Relaxed structures: Zr2InN

In Zr2InN, every N atom was replaced by C or As. Each began in the structure of Zr2InN, and the atoms and the lattice relaxed within its symmetry.

Zr2InN (R3m), relaxed in LDA (VASP):
{"group": "R3m", "cell": {"a": 3.234, "c": 22.141}, "sites": [["In", "3a", 0, 0, 0.5562], ["N", "3a", 0, 0, 0.3887], ["Zr", "3a", 0, 0, 0.7785], ["Zr", "3a", 0, 0, 0.9998]]}

Zr2InN (R3m), relaxed in mBEEF (VASP):
{"group": "R3m", "cell": {"a": 3.269, "c": 22.414}, "sites": [["In", "3a", 0, 0, 0.5564], ["N", "3a", 0, 0, 0.3884], ["Zr", "3a", 0, 0, 0.0001], ["Zr", "3a", 0, 0, 0.7784]]}

Zr2InN (R3m), relaxed in r2SCAN+SOC (our DFT code):
{"group": "R3m", "cell": {"a": 3.283, "c": 22.484}, "sites": [["In", "3a", 0, 0, 0.5563], ["N", "3a", 0, 0, 0.3883], ["Zr", "3a", 0, 0, 0.0001], ["Zr", "3a", 0, 0, 0.7785]]}

Zr2InN (R3m), relaxed in HSEsol (our DFT code):
{"group": "R3m", "cell": {"a": 3.247, "c": 22.278}, "sites": [["In", "3a", 0, 0, 0.4437], ["N", "3a", 0, 0, 0.6117], ["Zr", "3a", 0, 0, 0.2218], ["Zr", "3a", 0, 0, 0.9996]]}

Zr2InN (R3m), relaxed in AM05 (SIESTA):
{"group": "R3m", "cell": {"a": 3.252, "c": 22.446}, "sites": [["In", "3a", 0, 0, 0.5562], ["N", "3a", 0, 0, 0.3887], ["Zr", "3a", 0, 0, 0.0001], ["Zr", "3a", 0, 0, 0.7782]]}

Zr2InC (R3m), relaxed in mBEEF (VASP):
{"group": "R3m", "cell": {"a": 3.339, "c": 22.621}, "sites": [["C", "3a", 0, 0, 0.3884], ["In", "3a", 0, 0, 0.5561], ["Zr", "3a", 0, 0, 0.0014], ["Zr", "3a", 0, 0, 0.7773]]}

Zr2InC (R3m), relaxed in HSEsol (our DFT code):
{"group": "R3m", "cell": {"a": 3.317, "c": 22.473}, "sites": [["C", "3a", 0, 0, 0.3884], ["In", "3a", 0, 0, 0.556], ["Zr", "3a", 0, 0, 0.0014], ["Zr", "3a", 0, 0, 0.7775]]}

Zr2InAs (R3m), relaxed in PBEsol (our DFT code):
{"group": "R3m", "cell": {"a": 3.614, "c": 23.144}, "sites": [["As", "3a", 0, 0, 0.3887], ["In", "3a", 0, 0, 0.5564], ["Zr", "3a", 0, 0, 0.7901], ["Zr", "3a", 0, 0, 0.988]]}

Zr2InAs (R3m), relaxed in LDA (VASP):
{"group": "R3m", "cell": {"a": 3.598, "c": 22.89}, "sites": [["As", "3a", 0, 0, 0.3887], ["In", "3a", 0, 0, 0.5564], ["Zr", "3a", 0, 0, 0.7906], ["Zr", "3a", 0, 0, 0.9875]]}

Zr2InAs (R3m), relaxed in mBEEF (VASP):
{"group": "R3m", "cell": {"a": 3.637, "c": 23.182}, "sites": [["As", "3a", 0, 0, 0.3887], ["In", "3a", 0, 0, 0.5563], ["Zr", "3a", 0, 0, 0.7895], ["Zr", "3a", 0, 0, 0.9887]]}

Zr2InAs (R3m), relaxed in r2SCAN+SOC (our DFT code):
{"group": "R3m", "cell": {"a": 3.658, "c": 23.296}, "sites": [["As", "3a", 0, 0, 0.3886], ["In", "3a", 0, 0, 0.5564], ["Zr", "3a", 0, 0, 0.79], ["Zr", "3a", 0, 0, 0.9881]]}

Zr2InAs (R3m), relaxed in HSE06 (our DFT code):
{"group": "R3m", "cell": {"a": 3.636, "c": 23.338}, "sites": [["As", "3a", 0, 0, 0.3887], ["In", "3a", 0, 0, 0.5563], ["Zr", "3a", 0, 0, 0.7897], ["Zr", "3a", 0, 0, 0.9885]]}

Zr2InAs (R3m), relaxed in HSEsol (our DFT code):
{"group": "R3m", "cell": {"a": 3.608, "c": 23.118}, "sites": [["As", "3a", 0, 0, 0.6113], ["In", "3a", 0, 0, 0.4437], ["Zr", "3a", 0, 0, 0.0118], ["Zr", "3a", 0, 0, 0.21]]}

Zr2InAs (R3m), relaxed in AM05 (SIESTA):
{"group": "R3m", "cell": {"a": 3.622, "c": 23.271}, "sites": [["As", "3a", 0, 0, 0.3886], ["In", "3a", 0, 0, 0.5565], ["Zr", "3a", 0, 0, 0.7902], ["Zr", "3a", 0, 0, 0.9879]]}
